Relaxed structures: CaScCuS2Te

In CaScCuS2Te, one Te atom in 6 was replaced by Br, Sb or Bi. All runs used one cell of 36 atoms, in which the atoms and the lattice relaxed.

CaScCuS2Te (Cmcm), relaxed in r2SCAN:
{"group": "Cmcm", "cell": {"a": 3.837, "b": 13.492, "c": 10.496}, "sites": [["Ca", "4c", 0, 0.2045, 0.25], ["Cu", "4c", 0, 0.4817, 0.75], ["S", "8f", 0, 0.3814, 0.5752], ["Sc", "4a", 0, 0, 0], ["Te", "4c", 0, 0.1081, 0.75]]}

CaScCuS2Te (Cmcm), relaxed in PBEsol:
{"group": "Cmcm", "cell": {"a": 3.786, "b": 13.404, "c": 10.306}, "sites": [["Ca", "4c", 0, 0.2029, 0.25], ["Cu", "4c", 0, 0.4815, 0.75], ["S", "8f", 0, 0.3806, 0.5737], ["Sc", "4a", 0, 0, 0], ["Te", "4c", 0, 0.1092, 0.75]]}

CaScCuS2Te (Cmcm), relaxed in HSE06:
{"group": "Cmcm", "cell": {"a": 3.834, "b": 13.538, "c": 10.493}, "sites": [["Ca", "4c", 0, 0.2039, 0.25], ["Cu", "4c", 0, 0.4831, 0.75], ["S", "8f", 0, 0.382, 0.574], ["Sc", "4a", 0, 0, 0], ["Te", "4c", 0, 0.1095, 0.75]]}

Br substituting for Te in CaScCuS2Te (Cmcm), 1 in 6, relaxed in r2SCAN:
{"group": "Amm2", "cell": {"a": 10.514, "b": 11.43, "c": 13.532}, "sites": [["Br", "2a", 0, 0, 0.2211], ["Ca", "2a", 0, 0, 0.5364], ["Ca", "2b", 0.5, 0, 0.1271], ["Ca", "4d", 0, 0.1656, 0.0372], ["Ca", "4e", 0.5, 0.1672, 0.6329], ["Cu", "2a", 0, 0, 0.8494], ["Cu", "2b", 0.5, 0, 0.8169], ["Cu", "4d", 0, 0.1767, 0.3536], ["Cu", "4e", 0.5, 0.1646, 0.3149], ["S", "4c", 0.1721, 0, 0.9529], ["S", "4c", 0.3264, 0, 0.7155], ["S", "8f", 0.1731, 0.1636, 0.45], ["S", "8f", 0.3256, 0.1647, 0.2145], ["Sc", "4c", 0.2614, 0, 0.3358], ["Sc", "8f", 0.2503, 0.167, 0.8334], ["Te", "2b", 0.5, 0, 0.4434], ["Te", "4d", 0, 0.1683, 0.7225], ["Te", "4e", 0.5, 0.1685, 0.9417]]}

Br substituting for Te in CaScCuS2Te (Cmcm), 1 in 6, relaxed in PBEsol:
{"group": "Amm2", "cell": {"a": 10.306, "b": 11.29, "c": 13.421}, "sites": [["Br", "2a", 0, 0, 0.2234], ["Ca", "2a", 0, 0, 0.5358], ["Ca", "2b", 0.5, 0, 0.1282], ["Ca", "4d", 0, 0.1661, 0.0362], ["Ca", "4e", 0.5, 0.167, 0.6335], ["Cu", "2a", 0, 0, 0.8504], ["Cu", "2b", 0.5, 0, 0.8165], ["Cu", "4d", 0, 0.1746, 0.3531], ["Cu", "4e", 0.5, 0.1646, 0.3141], ["S", "4c", 0.1741, 0, 0.9542], ["S", "4c", 0.3246, 0, 0.7144], ["S", "8f", 0.1748, 0.164, 0.4514], ["S", "8f", 0.3236, 0.1649, 0.2131], ["Sc", "4c", 0.2592, 0, 0.335], ["Sc", "8f", 0.2504, 0.167, 0.8335], ["Te", "2b", 0.5, 0, 0.4437], ["Te", "4d", 0, 0.168, 0.722], ["Te", "4e", 0.5, 0.1687, 0.9425]]}

Br substituting for Te in CaScCuS2Te (Cmcm), 1 in 6, relaxed in HSE06:
{"group": "Amm2", "cell": {"a": 10.528, "b": 11.413, "c": 13.595}, "sites": [["Br", "2a", 0, 0, 0.2185], ["Ca", "2a", 0, 0, 0.5358], ["Ca", "2b", 0.5, 0, 0.1289], ["Ca", "4d", 0, 0.1664, 0.0344], ["Ca", "4e", 0.5, 0.1674, 0.6343], ["Cu", "2a", 0, 0, 0.8467], ["Cu", "2b", 0.5, 0, 0.8191], ["Cu", "4d", 0, 0.1719, 0.3494], ["Cu", "4e", 0.5, 0.1649, 0.3176], ["S", "4c", 0.1727, 0, 0.9516], ["S", "4c", 0.3257, 0, 0.7165], ["S", "8f", 0.1734, 0.1637, 0.4489], ["S", "8f", 0.3251, 0.1646, 0.2161], ["Sc", "4c", 0.2625, 0, 0.337], ["Sc", "8f", 0.2506, 0.1669, 0.8335], ["Te", "2b", 0.5, 0, 0.446], ["Te", "4d", 0, 0.1691, 0.7208], ["Te", "4e", 0.5, 0.1683, 0.9439]]}

Sb substituting for Te in CaScCuS2Te (Cmcm), 1 in 6, relaxed in r2SCAN:
{"group": "Amm2", "cell": {"a": 10.509, "b": 11.406, "c": 13.626}, "sites": [["Ca", "2a", 0, 0, 0.5363], ["Ca", "2b", 0.5, 0, 0.1322], ["Ca", "4d", 0, 0.1647, 0.036], ["Ca", "4e", 0.5, 0.1663, 0.6289], ["Cu", "2a", 0, 0, 0.849], ["Cu", "2b", 0.5, 0, 0.8151], ["Cu", "4d", 0, 0.1609, 0.3518], ["Cu", "4e", 0.5, 0.1677, 0.316], ["S", "4c", 0.1743, 0, 0.9491], ["S", "4c", 0.3259, 0, 0.7154], ["S", "8f", 0.1745, 0.1681, 0.4523], ["S", "8f", 0.3263, 0.1676, 0.2158], ["Sb", "2a", 0, 0, 0.2237], ["Sc", "4c", 0.2445, 0, 0.3322], ["Sc", "8f", 0.2516, 0.167, 0.8337], ["Te", "2b", 0.5, 0, 0.4414], ["Te", "4d", 0, 0.1698, 0.726], ["Te", "4e", 0.5, 0.1658, 0.9422]]}

Sb substituting for Te in CaScCuS2Te (Cmcm), 1 in 6, relaxed in PBEsol:
{"group": "Amm2", "cell": {"a": 10.298, "b": 11.277, "c": 13.514}, "sites": [["Ca", "2a", 0, 0, 0.5366], ["Ca", "2b", 0.5, 0, 0.1327], ["Ca", "4d", 0, 0.1651, 0.0347], ["Ca", "4e", 0.5, 0.1665, 0.6298], ["Cu", "2a", 0, 0, 0.8496], ["Cu", "2b", 0.5, 0, 0.8142], ["Cu", "4d", 0, 0.1596, 0.3528], ["Cu", "4e", 0.5, 0.1677, 0.3151], ["S", "4c", 0.1762, 0, 0.9503], ["S", "4c", 0.3239, 0, 0.714], ["S", "8f", 0.1765, 0.1678, 0.4536], ["S", "8f", 0.324, 0.1672, 0.2146], ["Sb", "2a", 0, 0, 0.2218], ["Sc", "4c", 0.2456, 0, 0.333], ["Sc", "8f", 0.2515, 0.1668, 0.8336], ["Te", "2b", 0.5, 0, 0.442], ["Te", "4d", 0, 0.1704, 0.7255], ["Te", "4e", 0.5, 0.1658, 0.9429]]}

Sb substituting for Te in CaScCuS2Te (Cmcm), 1 in 6, relaxed in HSE06:
{"group": "Amm2", "cell": {"a": 10.525, "b": 11.367, "c": 13.698}, "sites": [["Ca", "2a", 0, 0, 0.5356], ["Ca", "2b", 0.5, 0, 0.1328], ["Ca", "4d", 0, 0.1642, 0.0337], ["Ca", "4e", 0.5, 0.1662, 0.6294], ["Cu", "2a", 0, 0, 0.8462], ["Cu", "2b", 0.5, 0, 0.8161], ["Cu", "4d", 0, 0.1614, 0.3523], ["Cu", "4e", 0.5, 0.1675, 0.3173], ["S", "4c", 0.175, 0, 0.9477], ["S", "4c", 0.3246, 0, 0.7161], ["S", "8f", 0.1762, 0.1681, 0.4521], ["S", "8f", 0.3252, 0.1677, 0.2164], ["Sb", "2a", 0, 0, 0.2227], ["Sc", "4c", 0.2462, 0, 0.3325], ["Sc", "8f", 0.2528, 0.1674, 0.8339], ["Te", "2b", 0.5, 0, 0.4432], ["Te", "4d", 0, 0.1722, 0.7243], ["Te", "4e", 0.5, 0.1657, 0.9437]]}

Bi substituting for Te in CaScCuS2Te (Cmcm), 1 in 6, relaxed in r2SCAN:
{"group": "Amm2", "cell": {"a": 10.532, "b": 11.403, "c": 13.677}, "sites": [["Bi", "2a", 0, 0, 0.2204], ["Ca", "2a", 0, 0, 0.5368], ["Ca", "2b", 0.5, 0, 0.1325], ["Ca", "4d", 0, 0.1657, 0.0317], ["Ca", "4e", 0.5, 0.1665, 0.6292], ["Cu", "2a", 0, 0, 0.846], ["Cu", "2b", 0.5, 0, 0.8153], ["Cu", "4d", 0, 0.1633, 0.3547], ["Cu", "4e", 0.5, 0.1676, 0.317], ["S", "4c", 0.1732, 0, 0.9473], ["S", "4c", 0.3263, 0, 0.7158], ["S", "8f", 0.1754, 0.1679, 0.4526], ["S", "8f", 0.327, 0.1674, 0.2168], ["Sc", "4c", 0.2477, 0, 0.3337], ["Sc", "8f", 0.2528, 0.1672, 0.8336], ["Te", "2b", 0.5, 0, 0.4426], ["Te", "4d", 0, 0.1726, 0.7253], ["Te", "4e", 0.5, 0.1655, 0.9426]]}

Bi substituting for Te in CaScCuS2Te (Cmcm), 1 in 6, relaxed in PBEsol:
{"group": "Amm2", "cell": {"a": 10.309, "b": 11.283, "c": 13.566}, "sites": [["Bi", "2a", 0, 0, 0.2177], ["Ca", "2a", 0, 0, 0.5372], ["Ca", "2b", 0.5, 0, 0.1331], ["Ca", "4d", 0, 0.1665, 0.0307], ["Ca", "4e", 0.5, 0.1668, 0.6304], ["Cu", "2a", 0, 0, 0.8471], ["Cu", "2b", 0.5, 0, 0.8147], ["Cu", "4d", 0, 0.1611, 0.3548], ["Cu", "4e", 0.5, 0.1675, 0.3161], ["S", "4c", 0.1753, 0, 0.9488], ["S", "4c", 0.3244, 0, 0.7143], ["S", "8f", 0.1772, 0.1675, 0.4537], ["S", "8f", 0.3246, 0.1668, 0.2157], ["Sc", "4c", 0.2479, 0, 0.3345], ["Sc", "8f", 0.2519, 0.1668, 0.8334], ["Te", "2b", 0.5, 0, 0.4431], ["Te", "4d", 0, 0.1723, 0.7251], ["Te", "4e", 0.5, 0.1656, 0.9432]]}

Bi substituting for Te in CaScCuS2Te (Cmcm), 1 in 6, relaxed in HSE06:
{"group": "Amm2", "cell": {"a": 10.543, "b": 11.372, "c": 13.743}, "sites": [["Bi", "2a", 0, 0, 0.2194], ["Ca", "2a", 0, 0, 0.5361], ["Ca", "2b", 0.5, 0, 0.1331], ["Ca", "4d", 0, 0.1654, 0.0301], ["Ca", "4e", 0.5, 0.1665, 0.63], ["Cu", "2a", 0, 0, 0.8435], ["Cu", "2b", 0.5, 0, 0.8166], ["Cu", "4d", 0, 0.1633, 0.3546], ["Cu", "4e", 0.5, 0.1674, 0.3184], ["S", "4c", 0.1741, 0, 0.9461], ["S", "4c", 0.3252, 0, 0.7165], ["S", "8f", 0.177, 0.168, 0.4522], ["S", "8f", 0.3261, 0.1675, 0.2174], ["Sc", "4c", 0.2486, 0, 0.3339], ["Sc", "8f", 0.2533, 0.1674, 0.8336], ["Te", "2b", 0.5, 0, 0.4443], ["Te", "4d", 0, 0.1742, 0.7235], ["Te", "4e", 0.5, 0.1654, 0.944]]}
